Cd2Pt2SiGe (Pmc21)

Cd2Pt2SiGe was derived from MgPtSi (Pnma) by replacing Mg by Cd, then replacing 50% of the Si by Ge in an ordered pattern.

r2SCAN: meta-GGA DFT (VASP), gave the structure
HSE06: hybrid DFT (VASP), at the r2SCAN geometry
PBEsol: plane-wave DFT (GPAW), relaxed for itself
PET-OMAD-S: machine-learned potential, relaxed for itself

Computing times, on virtual CPUs of a shared Intel Xeon server
Method | k-points | One run
r2SCAN (VASP) | 5×8×4 | not given
r2SCAN (GPAW) | 5×8×4 | 4.2 min on 8 CPUs
PBEsol (GPAW) | 5×8×4 | 1.8 min on 6 CPUs
r2SCAN+rVV10 (VASP) | 5×8×4 | not given
OFR2 (VASP) | 5×8×4 | not given
HSE06 (VASP) | 6×8×4 | not given
PET-OMAD-S | n/a | under 1 s on 1 CPU
One run is the wall time to compute the 12-atom cell from scratch, at fixed geometry with those k-points, plus any analysis of its bands, orbitals and charges, which differs between methods. HSE06 (VASP) takes its exact exchange from every second k-point along each axis.

HSE06 tends to make a metal's bands too wide and its moments too large, so a GGA is often nearer to measurement. The density of states is a broadened average over interpolated bands, and can be 20% or more from the value at the Fermi level itself. The k-mesh alone can make changes of about 3% in the density of states, so its trend here is hardly resolved.

{"space_group": "Pmc21 (No. 26)", "abc_angstrom": [3.855, 8.052, 6.746], "angles": [90, 90, 90], "sites": [["Cd", "2b", 0.5, 0.5955, 0.0218], ["Cd", "2a", 0, 0.0896, 0.4722], ["Ge", "2b", 0.5, 0.1874, 0.1584], ["Si", "2a", 0, 0.6864, 0.3519], ["Pt", "2b", 0.5, 0.1298, 0.7899], ["Pt", "2a", 0, 0.3971, 0.2058]]}

Property | Method and value
Formation energy (eV/atom) | r2SCAN gives −0.365, PBEsol gives −0.375, PET-OMAD-S gives −0.388
Volume per atom (Å³) | r2SCAN gives 17.45, PBEsol gives 17.02, PET-OMAD-S gives 16.95
Bulk modulus (GPa) | PET-OMAD-S gives 126
Density of states within 0.4 eV of E_F (states/eV per atom) | r2SCAN gives 0.31, HSE06 gives 0.24, PBEsol gives 0.32

It has no band gap in r2SCAN. It has none in HSE06 either.

At 0 K, PET-OMAD-S finds a vibration that is very soft or unstable.